Relaxed structures: La4Ni6Pt2SiGe7

In La4Ni6Pt2SiGe7, every Pt atom was replaced by Rh or Au. Each began in the structure of La4Ni6Pt2SiGe7, and the atoms and the lattice relaxed within its symmetry.

La4Ni6Pt2SiGe7 (I-42m), relaxed in SG4 (VASP):
{"group": "I-42m", "cell": {"a": 5.869, "c": 19.715}, "sites": [["Ge", "2b", 0, 0, 0.5], ["Ge", "4c", 0, 0.5, 0], ["Ge", "8i", 0.2496, 0.2496, 0.82], ["La", "8i", 0.2497, 0.2497, 0.1216], ["Ni", "4d", 0, 0.5, 0.25], ["Ni", "8i", 0.245, 0.245, 0.9411], ["Pt", "4e", 0, 0, 0.2502], ["Si", "2a", 0, 0, 0]]}

La4Ni6Rh2SiGe7 (I-42m), relaxed in PBEsol (our DFT code):
{"group": "I-42m", "cell": {"a": 5.858, "c": 19.637}, "sites": [["Ge", "2b", 0, 0, 0.5], ["Ge", "4c", 0, 0.5, 0], ["Ge", "8i", 0.2496, 0.2496, 0.817], ["La", "8i", 0.2497, 0.2497, 0.1217], ["Ni", "4d", 0, 0.5, 0.25], ["Ni", "8i", 0.2448, 0.2448, 0.9402], ["Rh", "4e", 0, 0, 0.2503], ["Si", "2a", 0, 0, 0]]}

La4Ni6Au2SiGe7 (I-42m), relaxed in PBEsol (our DFT code):
{"group": "I-42m", "cell": {"a": 5.944, "c": 19.637}, "sites": [["Au", "4e", 0, 0, 0.2502], ["Ge", "2b", 0, 0, 0.5], ["Ge", "4c", 0, 0.5, 0], ["Ge", "8i", 0.2496, 0.2496, 0.8224], ["La", "8i", 0.2498, 0.2498, 0.1213], ["Ni", "4d", 0, 0.5, 0.25], ["Ni", "8i", 0.2449, 0.2449, 0.9431], ["Si", "2a", 0, 0, 0]]}

La4Ni6Au2SiGe7 (I-42m), relaxed in SG4 (VASP):
{"group": "I-42m", "cell": {"a": 5.933, "c": 19.652}, "sites": [["Au", "4e", 0, 0, 0.2502], ["Ge", "2b", 0, 0, 0.5], ["Ge", "4c", 0, 0.5, 0], ["Ge", "8i", 0.2496, 0.2496, 0.8225], ["La", "8i", 0.2497, 0.2497, 0.1212], ["Ni", "4d", 0, 0.5, 0.25], ["Ni", "8i", 0.245, 0.245, 0.9429], ["Si", "2a", 0, 0, 0]]}

La4Ni6Au2SiGe7 (I-42m), relaxed in r2SCAN+rVV10 (our DFT code):
{"group": "I-42m", "cell": {"a": 5.971, "c": 19.738}, "sites": [["Au", "4e", 0, 0, 0.2502], ["Ge", "2b", 0, 0, 0.5], ["Ge", "4c", 0, 0.5, 0], ["Ge", "8i", 0.2495, 0.2495, 0.8222], ["La", "8i", 0.2499, 0.2499, 0.1213], ["Ni", "4d", 0, 0.5, 0.25], ["Ni", "8i", 0.2449, 0.2449, 0.9433], ["Si", "2a", 0, 0, 0]]}

La4Ni6Au2SiGe7 (I-42m), relaxed in HSE06 (our DFT code):
{"group": "I-42m", "cell": {"a": 5.994, "c": 19.712}, "sites": [["Au", "4e", 0, 0, 0.2503], ["Ge", "2b", 0, 0, 0.5], ["Ge", "4c", 0, 0.5, 0], ["Ge", "8i", 0.2495, 0.2495, 0.8221], ["La", "8i", 0.2498, 0.2498, 0.1217], ["Ni", "4d", 0, 0.5, 0.25], ["Ni", "8i", 0.2447, 0.2447, 0.9447], ["Si", "2a", 0, 0, 0]]}
